Relaxed structures: CoNiTi2O6

A uniaxial stress strained CoNiTi2O6 along [0001]. Positive strain is tensile. The atoms and the rest of the lattice relaxed, so that the only stress is the imposed one.

CoNiTi2O6 (R3), +1.2% uniaxial strain along [0001], spin-polarized, not the ground state, relaxed in r2SCAN:
{"group": "R3", "cell": {"a": 5.027, "c": 13.939}, "sites": [["Co", "3a", 0, 0, 0.3545], ["Ni", "3a", 0, 0, 0.6502], ["O", "9b", 0.0186, 0.6477, 0.4191], ["O", "9b", 0.0319, 0.3519, 0.9124], ["Ti", "3a", 0, 0, 0.1445], ["Ti", "3a", 0, 0, 0.8562]]}

CoNiTi2O6 (R3), +1.2% uniaxial strain along [0001], spin-polarized, not the ground state, relaxed in PBEsol:
{"group": "R3", "cell": {"a": 4.993, "c": 13.809}, "sites": [["Co", "3a", 0, 0, 0.6471], ["Ni", "3a", 0, 0, 0.3484], ["O", "9b", 0.0104, 0.313, 0.7535], ["O", "9b", 0.0337, 0.6803, 0.9149], ["Ti", "3a", 0, 0, 0.1443], ["Ti", "3a", 0, 0, 0.8552]]}

CoNiTi2O6 (R3), +2.4% uniaxial strain along [0001], spin-polarized, not the ground state, relaxed in r2SCAN:
{"group": "R3", "cell": {"a": 5.013, "c": 14.105}, "sites": [["Co", "3a", 0, 0, 0.6464], ["Ni", "3a", 0, 0, 0.3491], ["O", "9b", 0.0132, 0.3151, 0.7545], ["O", "9b", 0.0372, 0.6855, 0.9139], ["Ti", "3a", 0, 0, 0.1439], ["Ti", "3a", 0, 0, 0.8554]]}

CoNiTi2O6 (R3), +2.4% uniaxial strain along [0001], spin-polarized, not the ground state, relaxed in PBEsol:
{"group": "R3", "cell": {"a": 4.977, "c": 13.973}, "sites": [["Co", "3a", 0, 0, 0.648], ["Ni", "3a", 0, 0, 0.3478], ["O", "9b", 0.0102, 0.3133, 0.7537], ["O", "9b", 0.0333, 0.6801, 0.9146], ["Ti", "3a", 0, 0, 0.1444], ["Ti", "3a", 0, 0, 0.855]]}

CoNiTi2O6 (R3), +3.6% uniaxial strain along [0001], spin-polarized, not the ground state, relaxed in r2SCAN:
{"group": "R3", "cell": {"a": 4.999, "c": 14.27}, "sites": [["Co", "3a", 0, 0, 0.6472], ["Ni", "3a", 0, 0, 0.3485], ["O", "9b", 0.0131, 0.3154, 0.7547], ["O", "9b", 0.0368, 0.6853, 0.9137], ["Ti", "3a", 0, 0, 0.1439], ["Ti", "3a", 0, 0, 0.8553]]}

CoNiTi2O6 (R3), +3.6% uniaxial strain along [0001], spin-polarized, not the ground state, relaxed in PBEsol:
{"group": "R3", "cell": {"a": 4.962, "c": 14.136}, "sites": [["Co", "3a", 0, 0, 0.6489], ["Ni", "3a", 0, 0, 0.3471], ["O", "9b", 0.0101, 0.3135, 0.7539], ["O", "9b", 0.0329, 0.6799, 0.9143], ["Ti", "3a", 0, 0, 0.1444], ["Ti", "3a", 0, 0, 0.8549]]}

CoNiTi2O6 (R3), +3.6% uniaxial strain along [0001], other dimensions held, spin-polarized, not the ground state, relaxed in r2SCAN:
{"group": "R3", "cell": {"a": 5.041, "c": 14.27}, "sites": [["Co", "3a", 0, 0, 0.6466], ["Ni", "3a", 0, 0, 0.3488], ["O", "9b", 0.0147, 0.316, 0.7548], ["O", "9b", 0.0376, 0.6867, 0.9137], ["Ti", "3a", 0, 0, 0.1437], ["Ti", "3a", 0, 0, 0.8556]]}

CoNiTi2O6 (R3), +3.6% uniaxial strain along [0001], other dimensions held, spin-polarized, not the ground state, relaxed in PBEsol:
{"group": "R3", "cell": {"a": 5.008, "c": 14.136}, "sites": [["Co", "3a", 0, 0, 0.6481], ["Ni", "3a", 0, 0, 0.3473], ["O", "9b", 0.0119, 0.314, 0.7541], ["O", "9b", 0.034, 0.6815, 0.9143], ["Ti", "3a", 0, 0, 0.1441], ["Ti", "3a", 0, 0, 0.8552]]}
